Orthorhombic La4CoBi2 from first principles

La4CoBi2 was modelled from La4CoBi2 (I4/mmm) by relaxing it anew from a structure of space group Cmmm.

r2SCAN: meta-GGA DFT, gave the structure
HSE06: hybrid DFT, relaxed for itself
PBEsol: plane-wave DFT, relaxed for itself
SevenNet-l3i5: machine-learned potential, relaxed for itself

Computing times, on virtual CPUs of a shared AMD EPYC server
Method | k-points | One run
r2SCAN | 7×7×7 | 91 s on 1 CPU
PBEsol | 7×7×7 | 54 s on 1 CPU
r2SCAN (second run) | 7×7×7 | 56 s on 1 CPU
HSE06 | 7×7×7 | 70 s on 8 CPUs
HSE12 | 7×7×7 | 71 s on 8 CPUs
SevenNet-l3i5 | n/a | under 1 s on 1 CPU
PBEsol+DMFT (w2dynamics) | 8×8×8 | not given
One run is the wall time to compute the 7-atom cell from scratch, at fixed geometry with those k-points, plus any analysis of its bands, orbitals and charges, which differs between methods. DMFT's k-points and times are for primitive cells, which can have fewer atoms, and one run covers its bands and all the iterations of its loop.

The properties listed below are for a state with no moment on Co. HSE06 tends to make a metal's bands too wide and its moments too large, so a GGA is often nearer to measurement. The density of states is a broadened average over interpolated bands, and can be 20% or more from the value at the Fermi level itself.

The crystal is orthorhombic (Cmmm). Its primitive cell in POSCAR format:
La4CoBi2
1.0
2.6054 -8.5351 0
2.6054 8.5351 0
0 0 4.8663
Co La Bi
1 4 2
Direct
0.5 0.5 0
0 0 0
0.5 0.5 0.5
0.6731 0.3269 0
0.3269 0.6731 0
0.8496 0.1504 0.5
0.1504 0.8496 0.5

Property | r2SCAN | HSE06 | PBEsol | SevenNet-l3i5
Formation energy (eV/atom) | −0.728 | −0.654 | −0.643 | −0.643
Volume per atom (Å³) | 30.92 | 30.77 | 29.36 | 31.54
Bulk modulus (GPa) | n/a | n/a | 51 | 46
Density of states at E_F (states/eV per atom) | 0.66 | 0.56 | 0.76 | n/a
Shear modulus (GPa) | n/a | n/a | 23 | 13
Debye temperature from elasticity (K) | n/a | n/a | 178 | 139
Highest phonon at Γ (cm⁻¹) | n/a | n/a | 146 | 145

It has no band gap in r2SCAN, and the states at the Fermi level are mainly La d. It has none in HSE06 or HSE12 either. Dynamical mean-field theory (PBEsol+DMFT in w2dynamics; U = 7.3 eV and J = 0.88 eV on Co d; no 4f states) describes the paramagnet at 600 K. Such results depend on U and J. The paramagnet is a Fermi liquid. It has a mass enhancement of 1.0 and no large unscreened d moment.

At 0 K, PBEsol finds no imaginary vibration at the zone centre, though SevenNet-l3i5 finds a vibration that is very soft or unstable. In r2SCAN another structure, of space group I4/mmm, lies 66 meV/atom lower.